Relaxed structures: Ni2SiO4

In Ni2SiO4, one Si atom in 4 was replaced by Li or Cu. All runs used one cell of 28 atoms, in which the atoms and the lattice relaxed.

Ni2SiO4 (Fd-3m), spin-polarized, relaxed in PBEsol:
{"group": "Fd-3m", "origin": 2, "cell": {"a": 8.019}, "sites": [["Ni", "16d", 0, 0, 0.5], ["O", "32e", 0.0052, 0.0052, 0.2448], ["Si", "8a", 0.125, 0.125, 0.125]]}

Ni2SiO4 (started in Fd-3m), spin-polarized, relaxed in HISS:
{"group": "I4_1/amd", "origin": 2, "cell": {"a": 5.667, "c": 8.02}, "sites": [["Ni", "8c", 0, 0, 0], ["O", "16h", 0, 0.013, 0.2563], ["Si", "4b", 0, 0.25, 0.375]]}

Li substituting for Si in Ni2SiO4 (Fd-3m), 1 in 4, spin-polarized, relaxed in PBEsol:
{"group": "P-4m2", "cell": {"a": 5.629, "c": 8.193}, "sites": [["Li", "1a", 0, 0, 0], ["Ni", "4j", 0, 0.2505, 0.6234], ["Ni", "4k", 0.2472, 0.5, 0.8692], ["O", "4j", 0, 0.2614, 0.3649], ["O", "4j", 0, 0.2798, 0.8555], ["O", "4k", 0.245, 0.5, 0.127], ["O", "4k", 0.2606, 0.5, 0.6157], ["Si", "1c", 0.5, 0.5, 0.5], ["Si", "2g", 0, 0.5, 0.2462]]}

Li substituting for Si in Ni2SiO4 (Fd-3m), 1 in 4, spin-polarized, relaxed in r2SCAN:
{"group": "P-4m2", "cell": {"a": 5.641, "c": 8.223}, "sites": [["Li", "1a", 0, 0, 0], ["Ni", "4j", 0, 0.2516, 0.6221], ["Ni", "4k", 0.2476, 0.5, 0.8684], ["O", "4j", 0, 0.2631, 0.364], ["O", "4j", 0, 0.2798, 0.8573], ["O", "4k", 0.244, 0.5, 0.1284], ["O", "4k", 0.2631, 0.5, 0.6155], ["Si", "1c", 0.5, 0.5, 0.5], ["Si", "2g", 0, 0.5, 0.2468]]}

Li substituting for Si in Ni2SiO4 (Fd-3m), 1 in 4, spin-polarized, relaxed in HISS:
{"group": "P-4m2", "cell": {"a": 5.627, "c": 8.232}, "sites": [["Li", "1a", 0, 0, 0], ["Ni", "4j", 0, 0.2531, 0.6196], ["Ni", "4k", 0.2461, 0.5, 0.8681], ["O", "4j", 0, 0.2632, 0.3624], ["O", "4j", 0, 0.282, 0.8583], ["O", "4k", 0.2453, 0.5, 0.13], ["O", "4k", 0.2639, 0.5, 0.6149], ["Si", "1c", 0.5, 0.5, 0.5], ["Si", "2g", 0, 0.5, 0.2467]]}

Li substituting for Si in Ni2SiO4 (Fd-3m), 1 in 4, spin-polarized, relaxed in HSE06:
{"group": "P-4m2", "cell": {"a": 5.647, "c": 8.257}, "sites": [["Li", "1a", 0, 0, 0], ["Ni", "4j", 0, 0.2529, 0.6199], ["Ni", "4k", 0.245, 0.5, 0.8682], ["O", "4j", 0, 0.2629, 0.3623], ["O", "4j", 0, 0.2806, 0.858], ["O", "4k", 0.2455, 0.5, 0.1295], ["O", "4k", 0.2635, 0.5, 0.615], ["Si", "1c", 0.5, 0.5, 0.5], ["Si", "2g", 0, 0.5, 0.2465]]}

Cu substituting for Si in Ni2SiO4 (Fd-3m), 1 in 4, spin-polarized, relaxed in PBEsol:
{"group": "P-4m2", "cell": {"a": 5.646, "c": 8.153}, "sites": [["Cu", "1a", 0, 0, 0], ["Ni", "4j", 0, 0.2511, 0.6231], ["Ni", "4k", 0.2491, 0.5, 0.8698], ["O", "4j", 0, 0.2611, 0.3661], ["O", "4j", 0, 0.2752, 0.8595], ["O", "4k", 0.2432, 0.5, 0.1276], ["O", "4k", 0.2604, 0.5, 0.6161], ["Si", "1c", 0.5, 0.5, 0.5], ["Si", "2g", 0, 0.5, 0.2466]]}

Cu substituting for Si in Ni2SiO4 (Fd-3m), 1 in 4, spin-polarized, relaxed in r2SCAN (doubtful):
{"group": "P-4m2", "cell": {"a": 5.687, "c": 8.119}, "sites": [["Cu", "1a", 0, 0, 0], ["Ni", "4j", 0, 0.252, 0.6228], ["Ni", "4k", 0.2496, 0.5, 0.871], ["O", "4j", 0, 0.2624, 0.3667], ["O", "4j", 0, 0.2701, 0.8632], ["O", "4k", 0.2395, 0.5, 0.1298], ["O", "4k", 0.2622, 0.5, 0.6159], ["Si", "1c", 0.5, 0.5, 0.5], ["Si", "2g", 0, 0.5, 0.2479]]}
